Relaxed structures: Y4Hf3

In Y4Hf3, a fraction x of the Y atoms was replaced by La. Every composition used one cell of 14 atoms with 8 of these sites, and the atoms and the lattice relaxed.

Y4Hf3 (started in I4/mmm), relaxed in MS0 (VASP):
{"group": "Fmmm", "cell": {"a": 4.693, "b": 4.695, "c": 34.885}, "sites": [["Hf", "4a", 0, 0, 0], ["Hf", "8i", 0, 0, 0.2781], ["Y", "8i", 0, 0, 0.1518], ["Y", "8i", 0, 0, 0.4333]]}

LaY3Hf3 (Amm2), relaxed in PBEsol (our DFT code):
{"group": "Amm2", "cell": {"a": 4.652, "b": 4.655, "c": 34.452}, "sites": [["Hf", "2a", 0, 0, 0.0003], ["Hf", "2a", 0, 0, 0.2802], ["Hf", "2a", 0, 0, 0.7218], ["Hf", "2b", 0.5, 0, 0.2217], ["Hf", "2b", 0.5, 0, 0.5004], ["Hf", "2b", 0.5, 0, 0.7803], ["La", "2b", 0.5, 0, 0.6505], ["La", "2b", 0.5, 0, 0.9312], ["Y", "2a", 0, 0, 0.1508], ["Y", "2a", 0, 0, 0.4316], ["Y", "2a", 0, 0, 0.5672], ["Y", "2a", 0, 0, 0.8486], ["Y", "2b", 0.5, 0, 0.0667], ["Y", "2b", 0.5, 0, 0.3486]]}

LaY3Hf3 (Amm2), relaxed in MS0 (VASP):
{"group": "Amm2", "cell": {"a": 4.695, "b": 4.702, "c": 35.174}, "sites": [["Hf", "2a", 0, 0, 0.279], ["Hf", "2a", 0, 0, 0.7225], ["Hf", "2a", 0, 0, 0.9998], ["Hf", "2b", 0.5, 0, 0.2224], ["Hf", "2b", 0.5, 0, 0.4999], ["Hf", "2b", 0.5, 0, 0.7784], ["La", "2b", 0.5, 0, 0.654], ["La", "2b", 0.5, 0, 0.9346], ["Y", "2a", 0, 0, 0.1502], ["Y", "2a", 0, 0, 0.431], ["Y", "2a", 0, 0, 0.5672], ["Y", "2a", 0, 0, 0.8477], ["Y", "2b", 0.5, 0, 0.0655], ["Y", "2b", 0.5, 0, 0.3478]]}

LaY3Hf3 (Amm2), relaxed in HSE06 (our DFT code):
{"group": "Amm2", "cell": {"a": 4.71, "b": 4.711, "c": 36.391}, "sites": [["Hf", "2a", 0, 0, 0.2783], ["Hf", "2a", 0, 0, 0.7231], ["Hf", "2a", 0, 0, 0.9999], ["Hf", "2b", 0.5, 0, 0.2232], ["Hf", "2b", 0.5, 0, 0.5003], ["Hf", "2b", 0.5, 0, 0.7781], ["La", "2b", 0.5, 0, 0.6488], ["La", "2b", 0.5, 0, 0.9356], ["Y", "2a", 0, 0, 0.1505], ["Y", "2a", 0, 0, 0.4317], ["Y", "2a", 0, 0, 0.5667], ["Y", "2a", 0, 0, 0.85], ["Y", "2b", 0.5, 0, 0.064], ["Y", "2b", 0.5, 0, 0.3498]]}

La2Y2Hf3 (Amm2), relaxed in PBEsol (our DFT code):
{"group": "Amm2", "cell": {"a": 4.682, "b": 4.68, "c": 34.451}, "sites": [["Hf", "2a", 0, 0, 0], ["Hf", "2a", 0, 0, 0.279], ["Hf", "2a", 0, 0, 0.7209], ["Hf", "2b", 0.5, 0, 0.2211], ["Hf", "2b", 0.5, 0, 0.5], ["Hf", "2b", 0.5, 0, 0.7789], ["La", "2a", 0, 0, 0.5687], ["La", "2b", 0.5, 0, 0.3494], ["La", "2b", 0.5, 0, 0.6503], ["La", "2b", 0.5, 0, 0.9315], ["Y", "2a", 0, 0, 0.1513], ["Y", "2a", 0, 0, 0.4327], ["Y", "2a", 0, 0, 0.8491], ["Y", "2b", 0.5, 0, 0.0672]]}

La2Y2Hf3 (Amm2), relaxed in MS0 (VASP):
{"group": "Amm2", "cell": {"a": 4.713, "b": 4.717, "c": 35.167}, "sites": [["Hf", "2a", 0, 0, 0.2783], ["Hf", "2a", 0, 0, 0.7217], ["Hf", "2a", 0, 0, 0], ["Hf", "2b", 0.5, 0, 0.2223], ["Hf", "2b", 0.5, 0, 0.5], ["Hf", "2b", 0.5, 0, 0.7778], ["La", "2a", 0, 0, 0.4339], ["La", "2b", 0.5, 0, 0.066], ["La", "2b", 0.5, 0, 0.346], ["La", "2b", 0.5, 0, 0.6538], ["Y", "2a", 0, 0, 0.1511], ["Y", "2a", 0, 0, 0.5674], ["Y", "2a", 0, 0, 0.8489], ["Y", "2b", 0.5, 0, 0.9328]]}

La2Y2Hf3 (Amm2), relaxed in HSE06 (our DFT code):
{"group": "Amm2", "cell": {"a": 4.789, "b": 4.769, "c": 35.901}, "sites": [["Hf", "2a", 0, 0, 0.0001], ["Hf", "2a", 0, 0, 0.2779], ["Hf", "2a", 0, 0, 0.7216], ["Hf", "2b", 0.5, 0, 0.2222], ["Hf", "2b", 0.5, 0, 0.5001], ["Hf", "2b", 0.5, 0, 0.7774], ["La", "2a", 0, 0, 0.5675], ["La", "2b", 0.5, 0, 0.3482], ["La", "2b", 0.5, 0, 0.6529], ["La", "2b", 0.5, 0, 0.9328], ["Y", "2a", 0, 0, 0.1506], ["Y", "2a", 0, 0, 0.4339], ["Y", "2a", 0, 0, 0.8489], ["Y", "2b", 0.5, 0, 0.066]]}

La7YHf6 (Amm2), relaxed in PBEsol (our DFT code):
{"group": "Amm2", "cell": {"a": 4.659, "b": 4.659, "c": 35.661}, "sites": [["Hf", "2a", 0, 0, 0.2784], ["Hf", "2a", 0, 0, 0.7227], ["Hf", "2a", 0, 0, 0.9982], ["Hf", "2b", 0.5, 0, 0.2226], ["Hf", "2b", 0.5, 0, 0.4982], ["Hf", "2b", 0.5, 0, 0.7782], ["La", "2a", 0, 0, 0.1511], ["La", "2a", 0, 0, 0.5669], ["La", "2a", 0, 0, 0.8502], ["La", "2b", 0.5, 0, 0.0659], ["La", "2b", 0.5, 0, 0.3502], ["La", "2b", 0.5, 0, 0.6507], ["La", "2b", 0.5, 0, 0.9328], ["Y", "2a", 0, 0, 0.4338]]}

La7YHf6 (Amm2), relaxed in MS0 (VASP):
{"group": "Amm2", "cell": {"a": 4.68, "b": 4.682, "c": 36.609}, "sites": [["Hf", "2a", 0, 0, 0.2776], ["Hf", "2a", 0, 0, 0.7238], ["Hf", "2a", 0, 0, 0.998], ["Hf", "2b", 0.5, 0, 0.2238], ["Hf", "2b", 0.5, 0, 0.498], ["Hf", "2b", 0.5, 0, 0.7774], ["La", "2a", 0, 0, 0.1521], ["La", "2a", 0, 0, 0.5667], ["La", "2a", 0, 0, 0.8492], ["La", "2b", 0.5, 0, 0.0631], ["La", "2b", 0.5, 0, 0.3491], ["La", "2b", 0.5, 0, 0.6525], ["La", "2b", 0.5, 0, 0.9357], ["Y", "2a", 0, 0, 0.4331]]}

La7YHf6 (Amm2), relaxed in HSE06 (our DFT code):
{"group": "Amm2", "cell": {"a": 4.749, "b": 4.746, "c": 37.75}, "sites": [["Hf", "2a", 0, 0, 0.0029], ["Hf", "2a", 0, 0, 0.2752], ["Hf", "2a", 0, 0, 0.7228], ["Hf", "2b", 0.5, 0, 0.2229], ["Hf", "2b", 0.5, 0, 0.5029], ["Hf", "2b", 0.5, 0, 0.7752], ["La", "2a", 0, 0, 0.1501], ["La", "2a", 0, 0, 0.4327], ["La", "2a", 0, 0, 0.848], ["La", "2b", 0.5, 0, 0.0647], ["La", "2b", 0.5, 0, 0.3472], ["La", "2b", 0.5, 0, 0.6506], ["La", "2b", 0.5, 0, 0.9383], ["Y", "2a", 0, 0, 0.5665]]}

La4Hf3 (I4/mmm), relaxed in r2SCAN (our DFT code):
{"group": "I4/mmm", "cell": {"a": 3.331, "c": 37.75}, "sites": [["Hf", "2a", 0, 0, 0], ["Hf", "4e", 0, 0, 0.2764], ["La", "4e", 0, 0, 0.1523], ["La", "4e", 0, 0, 0.4345]]}

La4Hf3 (I4/mmm), relaxed in PBEsol (our DFT code):
{"group": "I4/mmm", "cell": {"a": 3.29, "c": 35.968}, "sites": [["Hf", "2a", 0, 0, 0], ["Hf", "4e", 0, 0, 0.2776], ["La", "4e", 0, 0, 0.1512], ["La", "4e", 0, 0, 0.4332]]}

La4Hf3 (started in I4/mmm), relaxed in MS0 (VASP):
{"group": "Fmmm", "cell": {"a": 4.673, "b": 4.674, "c": 36.91}, "sites": [["Hf", "4a", 0, 0, 0], ["Hf", "8i", 0, 0, 0.2767], ["La", "8i", 0, 0, 0.1524], ["La", "8i", 0, 0, 0.4347]]}

La4Hf3 (I4/mmm), relaxed in HSE06 (our DFT code):
{"group": "I4/mmm", "cell": {"a": 3.363, "c": 37.985}, "sites": [["Hf", "2a", 0, 0, 0], ["Hf", "4e", 0, 0, 0.276], ["La", "4e", 0, 0, 0.1523], ["La", "4e", 0, 0, 0.4347]]}
